Relaxed structures: MoN

Films of MoN with (11-20) faces were cut to different thicknesses. Each has the bulk's composition, and bare surfaces. The in-plane lattice was held at the bulk's, and all atoms relaxed.

The (11-20) surface of MoN (P63/mmc), 7.2 Å film, relaxed in PBE (Quantum ESPRESSO):
40
Lattice="11.3913 0 0 0 4.95 0 0 0 18.7221" pbc="T T F"
N 7.094 0.899 6.558
N 9.993 0.899 6.558
Mo 8.544 2.341 6.622
Mo 2.848 2.609 6.622
N 1.398 4.051 6.558
N 4.297 4.051 6.558
Mo 0 2.475 6.704
Mo 5.696 2.475 6.704
Mo 0 0 7.835
Mo 5.696 0 7.835
Mo 8.544 0.026 7.879
N 1.495 1.624 7.91
N 4.2 1.624 7.91
N 7.191 3.326 7.91
N 9.896 3.326 7.91
Mo 2.848 4.924 7.879
N 7.184 0.834 9.361
N 9.903 0.834 9.361
Mo 2.848 2.436 9.361
Mo 0 2.475 9.361
Mo 5.696 2.475 9.361
Mo 8.544 2.514 9.361
N 1.488 4.116 9.361
N 4.208 4.116 9.361
Mo 8.544 0.026 10.843
N 1.495 1.624 10.812
N 4.2 1.624 10.812
N 7.191 3.326 10.812
N 9.896 3.326 10.812
Mo 2.848 4.924 10.843
Mo 0 0 10.887
Mo 5.696 0 10.887
Mo 0 2.475 12.018
Mo 5.696 2.475 12.018
Mo 8.544 2.341 12.1
Mo 2.848 2.609 12.1
N 7.094 0.899 12.164
N 9.993 0.899 12.164
N 1.398 4.051 12.164
N 4.297 4.051 12.164
